Crystal record: SnMoS4 (Cm)

The starting structure is that of MoS2 (R3m), with half of the Mo replaced by Sn in one ordered arrangement.

How was it computed?
The geometry is from PBE+D3(BJ) (VASP, 450 eV cutoff) under symmetry constraints.

Computing times, on virtual CPUs of a shared server
Method | k-points | One run
PBE+D3(BJ) (VASP) | 11×6×11 | 2.9 min on 4 CPUs
One run is the wall time to compute the 6-atom cell from scratch, at fixed geometry with those k-points, plus any analysis of its bands, orbitals and charges, which differs between methods.

The density of states is a broadened average over interpolated bands, and can be 20% or more from the value at the Fermi level itself. The formation energy's elemental references include the S8 molecule.

What does the calculation predict?
Formation energy (eV/atom): PBE+D3(BJ) gives −0.449
Volume per atom (Å³): PBE+D3(BJ) gives 19.63
Density of states at E_F (states/eV per atom): PBE+D3(BJ) gives 0.34

It has no band gap in PBE+D3(BJ), and the states at the Fermi level are mainly S p and Mo d.

Where are the atoms?
The crystal is monoclinic (Cm). Its primitive cell in extended XYZ format, in Å:
6
Lattice="0 3.3542 0 -0.8632 0 6.1814 5.714 -1.6771 -0.2476" pbc="T T T"
S 3.925 1.677 1.805
S 1.204 0 2.448
S 3.477 0 4.434
S 0.839 1.677 5.181
Mo -0.368 1.677 3.135
Sn 5.642 1.677 -0.229